Computed properties of TaRu5Al4 (P4/mmm)

The starting structure is a calculated one from the Alexandria database (agm006112974).

We optimised the atoms and lattice with plane-wave r2SCAN in VASP, keeping the symmetry. For comparison we relaxed it with PBEsol (GPAW) and the machine-learned potential PET-OMAD-S.

Computing times, on virtual CPUs of a shared AMD EPYC server
Method | k-points | One run
r2SCAN (VASP) | 11×11×2 | not given
r2SCAN (GPAW) | 11×11×2 | 2 min on 8 CPUs
PBEsol (GPAW) | 11×11×2 | 3.1 min on 2 CPUs
LAK (VASP) | 11×11×2 | not given
TM (VASP) | 11×11×2 | not given
PET-OMAD-S | n/a | under 1 s on 1 CPU
One run is the wall time to compute the 10-atom cell from scratch, at fixed geometry with those k-points, plus any analysis of its bands, orbitals and charges, which differs between methods.

The density of states is a broadened average over interpolated bands, and can be 20% or more from the value at the Fermi level itself.

Method | Formation energy (eV/atom) | Volume per atom (Å³) | Bulk modulus (GPa) | Density of states at E_F (states/eV per atom)
r2SCAN | −0.728 | 13.85 | n/a | 0.56
PBEsol | −0.617 | 13.76 | n/a | 0.60
PET-OMAD-S | −0.645 | 13.67 | 214 | n/a

It has no band gap in r2SCAN, and the states at the Fermi level are mainly Ru d.

At 0 K, PET-OMAD-S finds no imaginary vibration in a supercell of 40 atoms.

The crystal is tetragonal (P4/mmm). Its primitive cell in extended XYZ format, in Å:
10
Lattice="3.045 0 0 0 3.045 0 0 0 14.9412" pbc="T T T"
Al 0 0 3.123
Al 0 0 11.818
Al 0 0 6
Al 0 0 8.942
Ru 1.522 1.522 7.471
Ru 1.522 1.522 1.551
Ru 1.522 1.522 13.39
Ru 1.522 1.522 4.517
Ru 1.522 1.522 10.424
Ta 0 0 0